Relaxed structures from a DFT study of Si on Be's site in BeO (P63mc); neutral

They can include metastable forms, forms that only their symmetry keeps from distorting, and reference structures, such as a clean host or a free molecule. Many lattices were held, and may come from another functional.

A supercell with the defect (35 Be, 36 O and 1 Si atoms), relaxed in r2SCAN:
72
Lattice="8.0785 0 0 4.0393 6.9962 0 0 0 8.7474" pbc="T T T"
Be 5.36 1.571 0.009
Be 10.773 6.189 0.009
Be 2.499 1.723 0.083
Si 8.387 1.733 0.053
Be 9.473 3.641 0.082
O 6.737 3.883 1.639
O 5.385 6.226 1.639
O 2.72 1.549 1.724
O 5.38 1.552 1.659
O 4.04 3.888 1.656
O 9.433 3.914 1.724
O 8.08 6.22 1.657
O 10.766 6.216 1.659
O 8.006 1.514 1.754
Be 6.667 0.74 2.229
Be 1.389 0.759 2.238
Be 4.046 0.77 2.194
Be 2.7 3.114 2.227
Be 5.38 3.104 2.184
Be 8.083 3.156 2.238
Be 4.031 5.44 2.184
Be 6.744 5.449 2.17
Be 9.421 5.452 2.195
O 1.348 0.771 3.85
O 5.381 3.102 3.825
O 8.073 3.115 3.85
O 4.03 5.442 3.825
O 6.736 5.444 3.81
O 4.048 0.773 3.855
O 6.715 0.768 3.863
O 2.696 3.112 3.858
O 9.426 5.452 3.855
Be 6.709 3.899 4.345
Be 5.384 6.194 4.345
Be 8.069 1.55 4.358
Be 2.71 1.555 4.377
Be 5.379 1.552 4.396
Be 4.043 3.89 4.366
Be 9.433 3.902 4.377
Be 8.082 6.221 4.387
Be 10.766 6.215 4.396
O 2.698 1.551 6.013
O 5.398 1.556 6.049
O 8.086 1.559 5.994
O 4.045 3.891 5.996
O 6.698 3.905 5.962
O 9.424 3.894 6.013
O 5.384 6.181 5.962
O 8.076 6.217 6.033
O 10.778 6.229 6.049
Be 1.362 0.725 6.44
Be 8.04 3.15 6.44
Be 2.709 3.119 6.536
Be 6.731 5.441 6.539
Be 4.036 0.778 6.604
Be 6.754 0.791 6.56
Be 5.377 3.115 6.553
Be 4.04 5.431 6.553
Be 9.423 5.439 6.603
O 1.325 0.558 8.041
O 7.877 3.201 8.042
O 2.797 3.17 8.145
O 4.056 0.781 8.225
O 5.367 3.119 8.211
O 4.038 5.421 8.211
O 6.728 5.439 8.197
O 9.436 5.452 8.226
O 6.854 0.848 8.263
Be 4.052 3.894 8.739
Be 6.658 3.933 8.725
Be 5.389 6.132 8.725
Be 8.096 6.23 8.74

A supercell with the defect (95 Be, 96 O and 1 Si atoms), relaxed in r2SCAN:
192
Lattice="10.7714 0 0 5.3857 9.3283 0 0 0 13.1211" pbc="T T T"
Be 8.079 1.577 0.01
Si 11.105 1.747 0.037
Be 6.714 3.888 0.001
Be 5.377 6.203 0.001
Be 14.83 8.54 0.01
Be 12.118 8.551 0.001
Be 2.546 1.729 0.073
Be 12.195 3.672 0.073
O 9.426 3.887 1.646
O 6.733 8.552 1.646
O 10.714 1.521 1.735
O 2.724 1.552 1.725
O 5.39 1.555 1.656
O 8.071 1.554 1.659
O 4.047 3.891 1.662
O 6.733 3.888 1.659
O 12.131 3.915 1.725
O 5.387 6.218 1.659
O 8.076 6.217 1.654
O 10.769 6.22 1.656
O 13.467 6.222 1.656
O 9.425 8.548 1.656
O 14.806 8.544 1.659
O 12.117 8.55 1.657
Be 9.368 0.745 2.225
Be 1.394 0.757 2.242
Be 4.058 0.772 2.196
Be 6.722 0.776 2.187
Be 2.707 3.118 2.232
Be 5.387 3.109 2.192
Be 8.074 3.111 2.194
Be 10.778 3.161 2.242
Be 4.039 5.443 2.192
Be 6.731 5.441 2.19
Be 9.427 5.45 2.186
Be 12.123 5.46 2.196
Be 5.385 7.769 2.194
Be 8.087 7.771 2.186
Be 10.769 7.772 2.183
Be 13.458 7.765 2.187
O 6.731 0.776 3.842
O 5.387 3.108 3.845
O 8.079 3.109 3.842
O 4.039 5.443 3.845
O 6.732 5.441 3.84
O 9.425 5.441 3.839
O 5.385 7.774 3.842
O 8.078 7.774 3.839
O 10.772 7.774 3.841
O 13.463 7.773 3.842
O 1.347 0.773 3.86
O 4.048 0.773 3.855
O 9.412 0.77 3.859
O 2.699 3.113 3.869
O 10.768 3.113 3.86
O 12.118 5.452 3.855
Be 2.705 1.554 4.388
Be 5.387 1.553 4.381
Be 8.068 1.553 4.384
Be 10.764 1.55 4.387
Be 4.045 3.89 4.385
Be 6.729 3.887 4.374
Be 9.417 3.892 4.384
Be 12.123 3.898 4.388
Be 5.384 6.216 4.374
Be 8.077 6.218 4.37
Be 10.772 6.223 4.377
Be 13.463 6.221 4.381
Be 6.732 8.541 4.384
Be 9.429 8.549 4.377
Be 12.115 8.549 4.377
Be 14.804 8.543 4.384
O 2.695 1.552 6.031
O 5.387 1.553 6.03
O 8.074 1.553 6.028
O 10.768 1.553 6.028
O 4.042 3.888 6.031
O 6.73 3.886 6.021
O 9.42 3.888 6.026
O 12.117 3.889 6.031
O 5.384 6.217 6.021
O 8.076 6.218 6.017
O 10.77 6.221 6.026
O 13.464 6.221 6.03
O 6.731 8.546 6.026
O 9.427 8.548 6.026
O 14.807 8.547 6.028
O 12.117 8.55 6.031
Be 1.349 0.775 6.556
Be 4.043 0.774 6.563
Be 6.73 0.776 6.568
Be 9.419 0.774 6.559
Be 2.695 3.111 6.56
Be 5.387 3.107 6.561
Be 8.071 3.108 6.556
Be 10.77 3.113 6.556
Be 4.038 5.443 6.561
Be 6.731 5.441 6.554
Be 9.424 5.448 6.553
Be 12.117 5.446 6.563
Be 5.381 7.768 6.556
Be 8.084 7.77 6.553
Be 10.772 7.774 6.565
Be 13.462 7.773 6.568
O 1.347 0.772 8.2
O 4.042 0.775 8.211
O 6.733 0.776 8.22
O 9.421 0.775 8.207
O 2.693 3.11 8.205
O 5.386 3.105 8.206
O 8.068 3.104 8.198
O 10.767 3.113 8.2
O 4.036 5.444 8.206
O 6.73 5.44 8.202
O 12.117 5.445 8.211
O 9.424 5.45 8.195
O 5.376 7.768 8.199
O 8.086 7.768 8.195
O 10.773 7.775 8.216
O 13.464 7.775 8.22
Be 2.699 1.555 8.735
Be 8.077 1.554 8.747
Be 10.769 1.553 8.714
Be 4.044 3.889 8.735
Be 6.726 3.885 8.739
Be 9.405 3.899 8.709
Be 12.121 3.892 8.735
Be 5.381 6.214 8.739
Be 8.076 6.217 8.735
Be 10.771 6.22 8.75
Be 6.732 8.527 8.709
Be 14.809 8.55 8.747
Be 9.426 8.551 8.75
Be 5.383 1.552 8.755
Be 13.461 6.218 8.755
Be 12.116 8.55 8.756
O 9.383 3.911 10.333
O 6.732 8.503 10.333
O 2.689 1.551 10.381
O 5.385 1.553 10.406
O 8.089 1.555 10.41
O 10.775 1.557 10.359
O 4.052 3.894 10.369
O 6.724 3.886 10.387
O 12.113 3.885 10.381
O 5.381 6.212 10.387
O 8.072 6.215 10.383
O 10.768 6.216 10.401
O 13.462 6.219 10.406
O 9.421 8.549 10.401
O 12.119 8.551 10.405
O 14.816 8.56 10.41
Be 1.356 0.717 10.814
Be 10.724 3.148 10.814
Be 6.732 0.777 10.942
Be 9.448 0.791 10.923
Be 2.716 3.123 10.908
Be 5.384 3.11 10.931
Be 8.064 3.118 10.921
Be 4.039 5.44 10.931
Be 6.727 5.439 10.926
Be 9.415 5.451 10.917
Be 5.386 7.756 10.921
Be 8.082 7.76 10.917
Be 10.77 7.773 10.942
Be 13.464 7.774 10.942
Be 4.026 0.782 10.964
Be 12.115 5.428 10.964
O 1.297 0.526 12.417
O 10.529 3.192 12.417
O 2.834 3.191 12.521
O 4.016 0.788 12.599
O 6.752 0.778 12.592
O 9.532 0.839 12.63
O 5.405 3.113 12.585
O 8.029 3.12 12.584
O 6.728 5.439 12.584
O 12.116 5.416 12.599
O 4.052 5.456 12.585
O 9.401 5.465 12.576
O 5.37 7.726 12.584
O 8.087 7.741 12.576
O 10.775 7.776 12.59
O 13.475 7.79 12.592
Be 5.362 1.553 13.117
Be 4.091 3.917 13.115
Be 9.325 3.947 13.102
Be 8.076 6.217 13.116
Be 10.784 6.2 13.116
Be 13.451 6.199 13.117
Be 6.734 8.434 13.102
Be 9.415 8.571 13.116

A supercell with the defect (35 Be, 36 O and 1 Si atoms), relaxed in HSE06 with r2SCAN's correction to the forces for the k-mesh:
72
Lattice="8.0527 0 0 4.0263 6.9738 0 0 0 8.7199" pbc="T T T"
Be 5.345 1.563 0.006
Be 10.738 6.168 0.007
Be 2.491 1.713 0.08
Si 8.359 1.724 0.05
Be 9.441 3.627 0.078
O 4.027 3.872 1.648
O 6.715 3.868 1.632
O 5.367 6.203 1.632
O 8.054 6.197 1.649
O 2.711 1.541 1.715
O 5.364 1.544 1.652
O 7.981 1.506 1.747
O 9.402 3.898 1.715
O 10.732 6.194 1.652
Be 6.642 0.737 2.222
Be 1.379 0.758 2.226
Be 4.031 0.767 2.186
Be 2.687 3.103 2.215
Be 5.36 3.094 2.175
Be 8.054 3.143 2.227
Be 4.015 5.422 2.174
Be 6.719 5.431 2.161
Be 9.388 5.435 2.187
O 1.34 0.769 3.836
O 4.032 0.771 3.84
O 2.684 3.102 3.842
O 5.36 3.092 3.811
O 8.044 3.105 3.836
O 4.014 5.424 3.811
O 6.711 5.427 3.796
O 9.392 5.435 3.84
O 6.69 0.766 3.85
Be 8.043 1.542 4.343
Be 4.03 3.874 4.349
Be 6.688 3.883 4.329
Be 5.367 6.172 4.329
Be 2.7 1.547 4.36
Be 5.362 1.545 4.38
Be 9.403 3.886 4.36
Be 8.055 6.198 4.371
Be 10.731 6.192 4.38
O 6.677 3.889 5.941
O 5.367 6.158 5.941
O 2.691 1.543 5.991
O 5.38 1.548 6.028
O 8.06 1.551 5.975
O 4.033 3.875 5.975
O 9.395 3.879 5.991
O 8.051 6.195 6.012
O 10.744 6.206 6.028
Be 1.356 0.723 6.418
Be 8.013 3.139 6.418
Be 6.73 0.788 6.539
Be 2.698 3.109 6.512
Be 5.357 3.106 6.53
Be 4.024 5.414 6.53
Be 6.707 5.424 6.517
Be 4.021 0.775 6.579
Be 9.391 5.421 6.579
O 1.32 0.557 8.016
O 7.851 3.192 8.017
O 2.785 3.16 8.116
O 4.039 0.779 8.198
O 6.829 0.845 8.236
O 5.347 3.109 8.182
O 4.022 5.404 8.183
O 6.704 5.423 8.169
O 9.403 5.433 8.198
Be 4.039 3.88 8.711
Be 6.636 3.919 8.697
Be 5.372 6.109 8.697
Be 8.07 6.207 8.71

A supercell with the defect (35 Be, 36 O and 1 Si atoms), relaxed in PBEsol with r2SCAN's correction to the forces for the k-mesh:
72
Lattice="8.0834 0 0 4.0417 7.0004 0 0 0 8.7516" pbc="T T T"
Be 5.371 1.568 0.009
Be 10.782 6.197 0.009
Be 2.538 1.693 0.067
Si 8.403 1.738 0.059
Be 9.472 3.681 0.067
O 6.741 3.882 1.637
O 5.387 6.226 1.637
O 2.725 1.546 1.72
O 5.383 1.549 1.659
O 4.043 3.887 1.652
O 9.439 3.916 1.72
O 8.085 6.221 1.655
O 10.771 6.217 1.659
O 8.004 1.507 1.779
Be 6.663 0.737 2.239
Be 1.381 0.764 2.231
Be 4.047 0.769 2.198
Be 2.696 3.115 2.217
Be 5.38 3.104 2.182
Be 8.086 3.15 2.231
Be 4.029 5.443 2.182
Be 6.743 5.451 2.169
Be 9.424 5.457 2.198
O 5.379 3.103 3.824
O 4.027 5.445 3.824
O 6.737 5.448 3.808
O 1.346 0.771 3.851
O 4.047 0.772 3.855
O 6.711 0.766 3.872
O 2.694 3.113 3.853
O 8.074 3.118 3.851
O 9.427 5.456 3.855
Be 6.712 3.898 4.342
Be 5.387 6.194 4.342
Be 8.073 1.547 4.356
Be 2.71 1.553 4.373
Be 5.381 1.551 4.4
Be 4.044 3.888 4.364
Be 9.439 3.9 4.372
Be 8.084 6.221 4.388
Be 10.772 6.214 4.4
O 2.702 1.55 6.01
O 8.09 1.557 5.995
O 4.047 3.889 5.997
O 6.699 3.905 5.961
O 9.432 3.895 6.01
O 5.386 6.179 5.96
O 8.081 6.219 6.036
O 5.399 1.553 6.054
O 10.783 6.228 6.054
Be 1.36 0.726 6.434
Be 8.044 3.152 6.434
Be 2.705 3.12 6.534
Be 6.73 5.443 6.542
Be 4.034 0.779 6.601
Be 6.756 0.791 6.565
Be 5.377 3.118 6.555
Be 4.04 5.434 6.555
Be 9.426 5.441 6.601
O 1.34 0.557 8.035
O 7.888 3.222 8.035
O 2.788 3.168 8.147
O 4.045 0.787 8.233
O 5.367 3.12 8.213
O 4.036 5.426 8.213
O 6.73 5.444 8.2
O 9.438 5.447 8.233
O 6.852 0.848 8.267
Be 4.053 3.893 8.744
Be 6.662 3.933 8.73
Be 5.392 6.133 8.73
Be 8.097 6.228 8.745
